Relaxed structures: Zn5Se2Te3

Films of Zn5Se2Te3 with (11-20) faces were cut to different thicknesses. Each has the bulk's composition, and bare surfaces. Indices refer to the conventional cell of the ordered crystal (R3m). On the cubic axes of the simpler crystal in which Se and Te aren't told apart, (11-20) is of the type {110}. The in-plane lattice was held at the bulk's, and all atoms relaxed.

Zn5Se2Te3 (R3m), relaxed in PBEsol (Quantum ESPRESSO):
{"group": "R3m", "cell": {"a": 4.175, "c": 50.989}, "sites": [["Se", "3a", 0, 0, 0.0522], ["Se", "3a", 0, 0, 0.4473], ["Te", "3a", 0, 0, 0.2502], ["Te", "3a", 0, 0, 0.6534], ["Te", "3a", 0, 0, 0.8471], ["Zn", "3a", 0, 0, 0.1001], ["Zn", "3a", 0, 0, 0.3015], ["Zn", "3a", 0, 0, 0.4951], ["Zn", "3a", 0, 0, 0.7049], ["Zn", "3a", 0, 0, 0.8983]]}

The (11-20) surface of Zn5Se2Te3 (R3m), 4.2 Å film, relaxed in PBEsol (Quantum ESPRESSO):
20
Lattice="17.1649 0.0001 0 -1.0151 7.1582 0 0 0 15.0887" pbc="T T F"
Te 3.901 1.951 6.156
Te 6.961 4.954 6.157
Te -0.192 6.102 6.175
Se 10.982 0.613 6.464
Se 13.934 3.291 6.477
Zn 1.643 1.188 7.18
Zn 4.71 4.188 7.194
Zn 14.698 5.441 7.218
Zn 11.762 2.719 7.296
Zn 7.804 7.132 7.274
Zn 8.312 3.553 7.815
Zn 11.254 6.298 7.793
Zn 5.218 0.609 7.895
Zn 15.206 1.862 7.871
Zn 1.136 4.767 7.909
Se 10.475 4.192 8.625
Se 13.427 6.87 8.612
Te 7.469 1.375 8.932
Te 0.315 2.523 8.914
Te 3.394 5.53 8.933

The (11-20) surface of Zn5Se2Te3 (R3m), 6.3 Å film, relaxed in PBEsol (Quantum ESPRESSO):
30
Lattice="17.1649 0.0001 0 -1.0151 7.1582 0 0 0 17.1773" pbc="T T F"
Te 4.053 1.768 6.219
Te 7.206 4.689 6.231
Te -0.144 6 6.238
Se 11.196 0.447 6.485
Se 13.996 3.237 6.493
Zn 1.629 1.212 6.877
Zn 4.774 4.147 6.888
Zn 7.913 7.05 6.941
Zn 14.626 5.483 7.038
Zn 11.754 2.693 7.079
Zn 4.87 0.949 8.589
Te 7.509 1.277 8.589
Zn 14.82 2.257 8.589
Te 0.278 2.589 8.589
Zn 8.063 3.856 8.589
Se 10.525 4.136 8.589
Zn 0.739 5.188 8.589
Te 3.383 5.51 8.589
Zn 10.984 6.617 8.589
Se 13.438 6.915 8.589
Zn 11.754 2.693 10.098
Zn 14.626 5.483 10.139
Zn 7.913 7.05 10.237
Zn 1.629 1.212 10.3
Zn 4.774 4.147 10.289
Se 11.196 0.447 10.692
Se 13.996 3.237 10.684
Te 7.206 4.689 10.946
Te -0.144 6 10.939
Te 4.053 1.768 10.959

The (11-20) surface of Zn5Se2Te3 (R3m), 8.4 Å film, relaxed in PBEsol (Quantum ESPRESSO):
40
Lattice="17.1649 0.0001 0 -1.0151 7.1582 0 0 0 19.266" pbc="T T F"
Te 4.043 1.768 6.12
Te 7.222 4.698 6.129
Te -0.19 6.013 6.148
Se 11.206 0.451 6.514
Se 14.001 3.234 6.537
Zn 1.669 1.157 6.936
Zn 4.84 4.088 6.927
Zn 7.947 6.994 7.029
Zn 11.796 2.658 7.23
Zn 14.661 5.455 7.161
Zn 4.952 0.864 8.39
Zn 8.132 3.782 8.398
Zn 0.843 5.096 8.358
Zn 14.898 2.175 8.521
Zn 11.02 6.55 8.528
Te 3.447 5.45 8.617
Te 7.557 1.233 8.661
Te 0.343 2.533 8.662
Se 10.56 4.096 8.696
Se 13.461 6.867 8.694
Se 11.067 0.517 10.57
Te 3.955 1.871 10.649
Se 13.969 3.288 10.572
Te 7.049 4.812 10.605
Te -0.164 6.112 10.604
Zn 11.528 2.971 10.737
Zn 14.391 5.754 10.745
Zn 8.64 0.203 10.868
Zn 1.351 1.517 10.908
Zn 4.444 4.443 10.876
Zn 11.288 6.237 12.036
Zn 15.169 1.875 12.105
Zn 8.454 3.415 12.237
Zn 5.348 0.509 12.339
Zn 1.162 4.736 12.33
Se 13.493 6.813 12.729
Se 10.698 4.03 12.752
Te 7.73 1.119 13.137
Te 0.317 2.434 13.118
Te 3.535 5.347 13.146
